Relaxed structures: BiInO3

A uniaxial stress strained BiInO3 along [010]. Positive strain is tensile. The atoms and the rest of the lattice relaxed, so that the only stress is the imposed one.

BiInO3 (Pna21), relaxed in r2SCAN (VASP):
{"group": "Pna2_1", "cell": {"a": 5.979, "b": 5.637, "c": 8.414}, "sites": [["Bi", "4a", 0.0612, 0.0037, 0.5017], ["In", "4a", 0.0015, 0.5017, 0.7233], ["O", "4a", 0.0465, 0.612, 0.9648], ["O", "4a", 0.1657, 0.162, 0.73], ["O", "4a", 0.2055, 0.197, 0.1449]]}

BiInO3 (Pna21), relaxed in PBEsol (VASP):
{"group": "Pna2_1", "cell": {"a": 5.97, "b": 5.637, "c": 8.311}, "sites": [["Bi", "4a", 0.0588, 0, 0.4977], ["In", "4a", 0.0013, 0.5001, 0.2229], ["O", "4a", 0.0501, 0.6152, 0.9654], ["O", "4a", 0.1609, 0.1585, 0.736], ["O", "4a", 0.2091, 0.1978, 0.1426]]}

BiInO3 (Pna21), -1.6% uniaxial strain along [010], relaxed in r2SCAN (VASP):
{"group": "Pna2_1", "cell": {"a": 6.011, "b": 5.547, "c": 8.459}, "sites": [["Bi", "4a", 0.0636, 0.0016, 0.5011], ["In", "4a", 0.0014, 0.5018, 0.7239], ["O", "4a", 0.0459, 0.6118, 0.9648], ["O", "4a", 0.1665, 0.1598, 0.7292], ["O", "4a", 0.2033, 0.1934, 0.1455]]}

BiInO3 (Pna21), -1.6% uniaxial strain along [010], relaxed in PBEsol (VASP):
{"group": "Pna2_1", "cell": {"a": 6.006, "b": 5.546, "c": 8.348}, "sites": [["Bi", "4a", 0.0613, 0.9979, 0.497], ["In", "4a", 0.0013, 0.5, 0.2234], ["O", "4a", 0.0494, 0.615, 0.9655], ["O", "4a", 0.1619, 0.1563, 0.7353], ["O", "4a", 0.2064, 0.1939, 0.1434]]}

BiInO3 (Pna21), -0.8% uniaxial strain along [010], relaxed in r2SCAN (VASP):
{"group": "Pna2_1", "cell": {"a": 5.996, "b": 5.592, "c": 8.434}, "sites": [["Bi", "4a", 0.0623, 0.0027, 0.5013], ["In", "4a", 0.0014, 0.5017, 0.7236], ["O", "4a", 0.0461, 0.612, 0.9648], ["O", "4a", 0.1661, 0.1609, 0.7297], ["O", "4a", 0.2043, 0.1951, 0.1452]]}

BiInO3 (Pna21), -0.8% uniaxial strain along [010], relaxed in PBEsol (VASP):
{"group": "Pna2_1", "cell": {"a": 5.989, "b": 5.591, "c": 8.329}, "sites": [["Bi", "4a", 0.06, 0.999, 0.4973], ["In", "4a", 0.0012, 0.5001, 0.2231], ["O", "4a", 0.0497, 0.6152, 0.9654], ["O", "4a", 0.1614, 0.1574, 0.7357], ["O", "4a", 0.2077, 0.1958, 0.143]]}

BiInO3 (Pna21), +0.8% uniaxial strain along [010], relaxed in r2SCAN (VASP):
{"group": "Pna2_1", "cell": {"a": 5.961, "b": 5.683, "c": 8.397}, "sites": [["Bi", "4a", 0.0601, 0.0047, 0.5021], ["In", "4a", 0.0015, 0.5017, 0.7231], ["O", "4a", 0.047, 0.6118, 0.9648], ["O", "4a", 0.1653, 0.1631, 0.7302], ["O", "4a", 0.2069, 0.199, 0.1445]]}

BiInO3 (Pna21), +0.8% uniaxial strain along [010], relaxed in PBEsol (VASP):
{"group": "Pna2_1", "cell": {"a": 5.951, "b": 5.682, "c": 8.295}, "sites": [["Bi", "4a", 0.0575, 0.0009, 0.4982], ["In", "4a", 0.0013, 0.5002, 0.2228], ["O", "4a", 0.0505, 0.6151, 0.9653], ["O", "4a", 0.1603, 0.1596, 0.7362], ["O", "4a", 0.2106, 0.1998, 0.1421]]}

BiInO3 (Pna21), +1.6% uniaxial strain along [010], relaxed in r2SCAN (VASP):
{"group": "Pna2_1", "cell": {"a": 5.942, "b": 5.728, "c": 8.38}, "sites": [["Bi", "4a", 0.059, 0.0056, 0.5025], ["In", "4a", 0.0014, 0.5018, 0.7228], ["O", "4a", 0.0475, 0.6115, 0.9647], ["O", "4a", 0.1647, 0.1641, 0.7305], ["O", "4a", 0.2084, 0.201, 0.144]]}

BiInO3 (Pna21), +1.6% uniaxial strain along [010], relaxed in PBEsol (VASP):
{"group": "Pna2_1", "cell": {"a": 5.93, "b": 5.727, "c": 8.282}, "sites": [["Bi", "4a", 0.0562, 0.0018, 0.4987], ["In", "4a", 0.0014, 0.5002, 0.2226], ["O", "4a", 0.051, 0.6148, 0.9652], ["O", "4a", 0.1596, 0.1607, 0.7364], ["O", "4a", 0.2123, 0.2019, 0.1416]]}

BiInO3 (Pna21), +1.6% uniaxial strain along [010], other dimensions held, relaxed in r2SCAN (VASP):
{"group": "Pna2_1", "cell": {"a": 5.978, "b": 5.728, "c": 8.416}, "sites": [["Bi", "4a", 0.0606, 0.0063, 0.5038], ["In", "4a", 0.0021, 0.5024, 0.7228], ["O", "4a", 0.048, 0.6111, 0.9645], ["O", "4a", 0.166, 0.165, 0.7294], ["O", "4a", 0.2077, 0.201, 0.1442]]}

BiInO3 (Pna21), +1.6% uniaxial strain along [010], other dimensions held, relaxed in PBEsol (VASP):
{"group": "Pna2_1", "cell": {"a": 5.97, "b": 5.727, "c": 8.31}, "sites": [["Bi", "4a", 0.0577, 0.0025, 0.5001], ["In", "4a", 0.001, 0.4996, 0.2225], ["O", "4a", 0.0517, 0.6143, 0.9651], ["O", "4a", 0.1605, 0.1614, 0.7352], ["O", "4a", 0.2118, 0.202, 0.1416]]}
